Relaxed structures: W4Se5S3

A uniaxial stress strained W4Se5S3 along [010]. Positive strain is tensile. Indices refer to the conventional cell of the ordered crystal (Cm). On the hexagonal axes of the simpler crystal in which Se and S aren't told apart, [010] is of the type <11-20>. The atoms and the rest of the lattice relaxed, so that the only stress is the imposed one.

W4Se5S3 (Cm), relaxed in r2SCAN+D3(BJ) (VASP):
{"group": "Cm", "cell": {"a": 26.317, "b": 3.25, "c": 5.619, "beta": 101.71}, "sites": [["S", "2a", 0.1857, 0, 0.511], ["S", "2a", 0.3158, 0, 0.9898], ["S", "2a", 0.433, 0.5, 0.6016], ["Se", "2a", 0.0607, 0, 0.3921], ["Se", "2a", 0.0618, 0.5, 0.8929], ["Se", "2a", 0.1923, 0.5, 0.017], ["Se", "2a", 0.308, 0.5, 0.484], ["Se", "2a", 0.4405, 0, 0.1094], ["W", "2a", 0.1268, 0.5, 0.2909], ["W", "2a", 0.1269, 0, 0.7857], ["W", "2a", 0.3743, 0.5, 0.213], ["W", "2a", 0.3743, 0, 0.7126]]}

W4Se5S3 (Cm), relaxed in rev-vdW-DF2 (VASP):
{"group": "Cm", "cell": {"a": 26.351, "b": 3.252, "c": 5.623, "beta": 101.7}, "sites": [["S", "2a", 0.1863, 0, 0.5113], ["S", "2a", 0.3152, 0, 0.9894], ["S", "2a", 0.4336, 0.5, 0.6023], ["Se", "2a", 0.06, 0, 0.3913], ["Se", "2a", 0.061, 0.5, 0.8919], ["Se", "2a", 0.1931, 0.5, 0.0174], ["Se", "2a", 0.3073, 0.5, 0.4837], ["Se", "2a", 0.4412, 0, 0.1104], ["W", "2a", 0.1268, 0.5, 0.2906], ["W", "2a", 0.1269, 0, 0.7856], ["W", "2a", 0.3743, 0.5, 0.2133], ["W", "2a", 0.3744, 0, 0.7128]]}

W4Se5S3 (Cm), -1.5% uniaxial strain along [010], relaxed in r2SCAN+D3(BJ) (VASP):
{"group": "Cm", "cell": {"a": 26.386, "b": 3.201, "c": 5.636, "beta": 101.73}, "sites": [["S", "2a", 0.0668, 0, 0.3995], ["S", "2a", 0.1844, 0.5, 0.0117], ["S", "2a", 0.3142, 0.5, 0.4874], ["Se", "2a", 0.0595, 0.5, 0.8918], ["Se", "2a", 0.192, 0, 0.5175], ["Se", "2a", 0.3076, 0, 0.9815], ["Se", "2a", 0.4384, 0, 0.106], ["Se", "2a", 0.4394, 0.5, 0.6066], ["W", "2a", 0.1257, 0.5, 0.2878], ["W", "2a", 0.1257, 0, 0.7873], ["W", "2a", 0.3731, 0.5, 0.214], ["W", "2a", 0.3733, 0, 0.7088]]}

W4Se5S3 (Cm), -1.5% uniaxial strain along [010], relaxed in rev-vdW-DF2 (VASP):
{"group": "Cm", "cell": {"a": 26.424, "b": 3.203, "c": 5.639, "beta": 101.71}, "sites": [["S", "2a", 0.0663, 0, 0.399], ["S", "2a", 0.1849, 0.5, 0.0121], ["S", "2a", 0.3136, 0.5, 0.487], ["Se", "2a", 0.0587, 0.5, 0.891], ["Se", "2a", 0.1928, 0, 0.5179], ["Se", "2a", 0.3068, 0, 0.981], ["Se", "2a", 0.4391, 0, 0.1068], ["Se", "2a", 0.4401, 0.5, 0.6073], ["W", "2a", 0.1256, 0.5, 0.2876], ["W", "2a", 0.1257, 0, 0.7871], ["W", "2a", 0.3731, 0.5, 0.214], ["W", "2a", 0.3732, 0, 0.7092]]}

W4Se5S3 (Cm), -0.75% uniaxial strain along [010], relaxed in r2SCAN+D3(BJ) (VASP):
{"group": "Cm", "cell": {"a": 26.35, "b": 3.225, "c": 5.628, "beta": 101.72}, "sites": [["S", "2a", 0.0669, 0, 0.3988], ["S", "2a", 0.1843, 0.5, 0.0107], ["S", "2a", 0.3142, 0.5, 0.4884], ["Se", "2a", 0.0595, 0.5, 0.8911], ["Se", "2a", 0.192, 0, 0.5165], ["Se", "2a", 0.3076, 0, 0.9825], ["Se", "2a", 0.4383, 0, 0.1067], ["Se", "2a", 0.4394, 0.5, 0.6074], ["W", "2a", 0.1257, 0.5, 0.2874], ["W", "2a", 0.1257, 0, 0.7869], ["W", "2a", 0.3731, 0.5, 0.2144], ["W", "2a", 0.3733, 0, 0.7092]]}

W4Se5S3 (Cm), -0.75% uniaxial strain along [010], relaxed in rev-vdW-DF2 (VASP):
{"group": "Cm", "cell": {"a": 26.387, "b": 3.228, "c": 5.631, "beta": 101.7}, "sites": [["S", "2a", 0.0663, 0, 0.3984], ["S", "2a", 0.1849, 0.5, 0.0114], ["S", "2a", 0.3136, 0.5, 0.4878], ["Se", "2a", 0.0588, 0.5, 0.8904], ["Se", "2a", 0.1927, 0, 0.5171], ["Se", "2a", 0.3068, 0, 0.9817], ["Se", "2a", 0.4391, 0, 0.1074], ["Se", "2a", 0.4401, 0.5, 0.608], ["W", "2a", 0.1256, 0.5, 0.2875], ["W", "2a", 0.1257, 0, 0.7869], ["W", "2a", 0.3731, 0.5, 0.2142], ["W", "2a", 0.3732, 0, 0.7092]]}

W4Se5S3 (Cm), +0.75% uniaxial strain along [010], relaxed in r2SCAN+D3(BJ) (VASP):
{"group": "Cm", "cell": {"a": 26.29, "b": 3.274, "c": 5.61, "beta": 101.75}, "sites": [["S", "2a", 0.1856, 0, 0.5101], ["S", "2a", 0.3158, 0, 0.9907], ["S", "2a", 0.433, 0.5, 0.6027], ["Se", "2a", 0.0607, 0, 0.391], ["Se", "2a", 0.0618, 0.5, 0.8918], ["Se", "2a", 0.1922, 0.5, 0.0161], ["Se", "2a", 0.3081, 0.5, 0.4849], ["Se", "2a", 0.4404, 0, 0.1106], ["W", "2a", 0.1267, 0.5, 0.2905], ["W", "2a", 0.1268, 0, 0.7852], ["W", "2a", 0.3743, 0.5, 0.2135], ["W", "2a", 0.3744, 0, 0.713]]}

W4Se5S3 (Cm), +0.75% uniaxial strain along [010], relaxed in rev-vdW-DF2 (VASP):
{"group": "Cm", "cell": {"a": 26.317, "b": 3.277, "c": 5.614, "beta": 101.7}, "sites": [["S", "2a", 0.0665, 0, 0.3972], ["S", "2a", 0.1847, 0.5, 0.0099], ["S", "2a", 0.3138, 0.5, 0.4894], ["Se", "2a", 0.0589, 0.5, 0.889], ["Se", "2a", 0.1927, 0, 0.5156], ["Se", "2a", 0.3069, 0, 0.9832], ["Se", "2a", 0.4389, 0, 0.1086], ["Se", "2a", 0.44, 0.5, 0.6093], ["W", "2a", 0.1256, 0.5, 0.2872], ["W", "2a", 0.1257, 0, 0.7867], ["W", "2a", 0.3731, 0.5, 0.2144], ["W", "2a", 0.3732, 0, 0.7093]]}

W4Se5S3 (Cm), +1.5% uniaxial strain along [010], relaxed in r2SCAN+D3(BJ) (VASP):
{"group": "Cm", "cell": {"a": 26.252, "b": 3.298, "c": 5.601, "beta": 101.7}, "sites": [["S", "2a", 0.0671, 0, 0.3964], ["S", "2a", 0.1841, 0.5, 0.0078], ["S", "2a", 0.3144, 0.5, 0.4915], ["Se", "2a", 0.0596, 0.5, 0.8884], ["Se", "2a", 0.1919, 0, 0.5136], ["Se", "2a", 0.3078, 0, 0.9854], ["Se", "2a", 0.4381, 0, 0.1091], ["Se", "2a", 0.4392, 0.5, 0.61], ["W", "2a", 0.1257, 0.5, 0.2863], ["W", "2a", 0.1257, 0, 0.7859], ["W", "2a", 0.3731, 0.5, 0.2155], ["W", "2a", 0.3732, 0, 0.7101]]}

W4Se5S3 (Cm), +1.5% uniaxial strain along [010], relaxed in rev-vdW-DF2 (VASP):
{"group": "Cm", "cell": {"a": 26.278, "b": 3.301, "c": 5.606, "beta": 101.67}, "sites": [["S", "2a", 0.1862, 0, 0.5083], ["S", "2a", 0.3153, 0, 0.9923], ["S", "2a", 0.4335, 0.5, 0.6046], ["Se", "2a", 0.0601, 0, 0.3889], ["Se", "2a", 0.0611, 0.5, 0.8897], ["Se", "2a", 0.193, 0.5, 0.0145], ["Se", "2a", 0.3074, 0.5, 0.4866], ["Se", "2a", 0.4411, 0, 0.1128], ["W", "2a", 0.1268, 0.5, 0.2893], ["W", "2a", 0.1269, 0, 0.7842], ["W", "2a", 0.3743, 0.5, 0.2147], ["W", "2a", 0.3744, 0, 0.7142]]}

W4Se5S3 (Cm), +1.5% uniaxial strain along [010], other dimensions held, relaxed in r2SCAN+D3(BJ) (VASP):
{"group": "Cm", "cell": {"a": 26.322, "b": 3.298, "c": 5.619, "beta": 101.74}, "sites": [["S", "2a", 0.0673, 0, 0.3968], ["S", "2a", 0.1839, 0.5, 0.0081], ["S", "2a", 0.3146, 0.5, 0.4911], ["Se", "2a", 0.0598, 0.5, 0.8889], ["Se", "2a", 0.1917, 0, 0.514], ["Se", "2a", 0.308, 0, 0.9851], ["Se", "2a", 0.4379, 0, 0.1087], ["Se", "2a", 0.439, 0.5, 0.6096], ["W", "2a", 0.1257, 0.5, 0.2865], ["W", "2a", 0.1257, 0, 0.786], ["W", "2a", 0.3731, 0.5, 0.2154], ["W", "2a", 0.3732, 0, 0.7099]]}

W4Se5S3 (Cm), +1.5% uniaxial strain along [010], other dimensions held, relaxed in rev-vdW-DF2 (VASP):
{"group": "Cm", "cell": {"a": 26.351, "b": 3.301, "c": 5.623, "beta": 101.7}, "sites": [["S", "2a", 0.186, 0, 0.5092], ["S", "2a", 0.3155, 0, 0.9915], ["S", "2a", 0.4332, 0.5, 0.6036], ["Se", "2a", 0.0603, 0, 0.3898], ["Se", "2a", 0.0614, 0.5, 0.8907], ["Se", "2a", 0.1928, 0.5, 0.0154], ["Se", "2a", 0.3076, 0.5, 0.4857], ["Se", "2a", 0.4409, 0, 0.1118], ["W", "2a", 0.1268, 0.5, 0.29], ["W", "2a", 0.1269, 0, 0.7848], ["W", "2a", 0.3743, 0.5, 0.214], ["W", "2a", 0.3744, 0, 0.7135]]}
